Relaxed structures: AlSb

Biaxial strain was applied to AlSb in the (001) plane. Positive strain is tensile. The atoms and the rest of the lattice relaxed, so that the only stress is the imposed one.

AlSb (F-43m), +1.5% biaxial strain in the (001) plane, relaxed in LDA (VASP):
{"group": "I-4m2", "cell": {"a": 4.398, "c": 6.036}, "sites": [["Al", "2a", 0, 0, 0], ["Sb", "2d", 0, 0.5, 0.75]]}

AlSb (F-43m), +3% biaxial strain in the (001) plane, relaxed in LDA (VASP):
{"group": "I-4m2", "cell": {"a": 4.463, "c": 5.938}, "sites": [["Al", "2a", 0, 0, 0], ["Sb", "2d", 0, 0.5, 0.75]]}

AlSb (F-43m), +3% biaxial strain in the (001) plane, other dimensions held, relaxed in LDA (VASP):
{"group": "I-4m2", "cell": {"a": 4.463, "c": 6.128}, "sites": [["Al", "2a", 0, 0, 0], ["Sb", "2d", 0, 0.5, 0.75]]}
